Relaxed structures: TaVO5

In TaVO5, a fraction x of the Ta atoms was replaced by Nb. Every composition used one cell of 14 atoms with 2 of these sites, and the atoms and the lattice relaxed.

TaVO5 (P2/m), relaxed in r2SCAN (VASP):
{"group": "P2/m", "cell": {"a": 5.138, "b": 3.416, "c": 12.156, "beta": 91.66}, "sites": [["O", "1a", 0, 0, 0], ["O", "1g", 0.5, 0, 0.5], ["O", "2m", 0.1704, 0, 0.2221], ["O", "2m", 0.332, 0, 0.705], ["O", "2n", 0.2728, 0.5, 0.3718], ["O", "2n", 0.2955, 0.5, 0.8748], ["Ta", "2m", 0.1347, 0, 0.8548], ["V", "2m", 0.3884, 0, 0.3599]]}

TaVO5 (P2/m), relaxed in PBE (CP2K):
{"group": "P2/m", "cell": {"a": 5.415, "b": 3.434, "c": 11.928, "beta": 91.27}, "sites": [["O", "1a", 0, 0, 0], ["O", "1g", 0.5, 0, 0.5], ["O", "2m", 0.1122, 0, 0.2324], ["O", "2m", 0.3915, 0, 0.7179], ["O", "2n", 0.2529, 0.5, 0.3798], ["O", "2n", 0.2995, 0.5, 0.8835], ["Ta", "2m", 0.1552, 0, 0.8578], ["V", "2m", 0.3613, 0, 0.3621]]}

TaNbV2O10 (Pm), relaxed in r2SCAN (VASP) (doubtful):
{"group": "Pm", "cell": {"a": 5.122, "b": 3.407, "c": 12.199, "beta": 91.65}, "sites": [["Nb", "1a", 0.1341, 0, 0.8566], ["O", "1a", 0.1685, 0, 0.2221], ["O", "1a", 0.3373, 0, 0.7045], ["O", "1a", 0.4997, 0, 0.4993], ["O", "1a", 0.6658, 0, 0.2949], ["O", "1a", 0.8356, 0, 0.7783], ["O", "1a", 0.9984, 0, 0.0007], ["O", "1b", 0.268, 0.5, 0.372], ["O", "1b", 0.2975, 0.5, 0.8744], ["O", "1b", 0.7, 0.5, 0.1252], ["O", "1b", 0.7332, 0.5, 0.6278], ["Ta", "1a", 0.8624, 0, 0.1455], ["V", "1a", 0.3857, 0, 0.3601], ["V", "1a", 0.6138, 0, 0.6387]]}

TaNbV2O10 (Pm), relaxed in PBEsol (VASP) (doubtful: it relaxed to a cell whose proportions differ from the given one's by over 8%):
{"group": "Pm", "cell": {"a": 5.393, "b": 3.414, "c": 11.864, "beta": 91.66}, "sites": [["Nb", "1a", 0.1526, 0, 0.8577], ["O", "1a", 0.0002, 0, 0.0006], ["O", "1a", 0.1182, 0, 0.2346], ["O", "1a", 0.3879, 0, 0.7169], ["O", "1a", 0.5007, 0, 0.4995], ["O", "1a", 0.6136, 0, 0.2821], ["O", "1a", 0.884, 0, 0.7667], ["O", "1b", 0.2607, 0.5, 0.3786], ["O", "1b", 0.301, 0.5, 0.8829], ["O", "1b", 0.6964, 0.5, 0.1154], ["O", "1b", 0.7411, 0.5, 0.622], ["Ta", "1a", 0.8441, 0, 0.1438], ["V", "1a", 0.3644, 0, 0.3611], ["V", "1a", 0.6352, 0, 0.6383]]}

TaNbV2O10 (Pm), relaxed in PBE (CP2K):
{"group": "Pm", "cell": {"a": 5.402, "b": 3.434, "c": 12.051, "beta": 91.36}, "sites": [["Nb", "1a", 0.1477, 0, 0.8591], ["O", "1a", 0.1198, 0, 0.2315], ["O", "1a", 0.3841, 0, 0.7134], ["O", "1a", 0.501, 0, 0.4985], ["O", "1a", 0.6164, 0, 0.2836], ["O", "1a", 0.8797, 0, 0.7702], ["O", "1a", 0.9987, 0, 0.002], ["O", "1b", 0.2578, 0.5, 0.3779], ["O", "1b", 0.3005, 0.5, 0.8809], ["O", "1b", 0.7035, 0.5, 0.1194], ["O", "1b", 0.7441, 0.5, 0.6218], ["Ta", "1a", 0.8483, 0, 0.1441], ["V", "1a", 0.3663, 0, 0.3613], ["V", "1a", 0.6321, 0, 0.6365]]}

NbVO5 (P2/m), relaxed in r2SCAN (VASP) (doubtful):
{"group": "P2/m", "cell": {"a": 5.106, "b": 3.399, "c": 12.244, "beta": 91.66}, "sites": [["Nb", "2m", 0.1355, 0, 0.8561], ["O", "1a", 0, 0, 0], ["O", "1g", 0.5, 0, 0.5], ["O", "2m", 0.1646, 0, 0.2215], ["O", "2m", 0.3371, 0, 0.7042], ["O", "2n", 0.264, 0.5, 0.372], ["O", "2n", 0.3004, 0.5, 0.874], ["V", "2m", 0.3853, 0, 0.3614]]}

NbVO5 (P2/m), relaxed in PBE (CP2K):
{"group": "P2/m", "cell": {"a": 5.413, "b": 3.428, "c": 12.091, "beta": 91.4}, "sites": [["Nb", "2m", 0.1533, 0, 0.8583], ["O", "1a", 0, 0, 0], ["O", "1g", 0.5, 0, 0.5], ["O", "2m", 0.1121, 0, 0.2316], ["O", "2m", 0.3923, 0, 0.7148], ["O", "2n", 0.2508, 0.5, 0.379], ["O", "2n", 0.3054, 0.5, 0.8815], ["V", "2m", 0.363, 0, 0.3638]]}
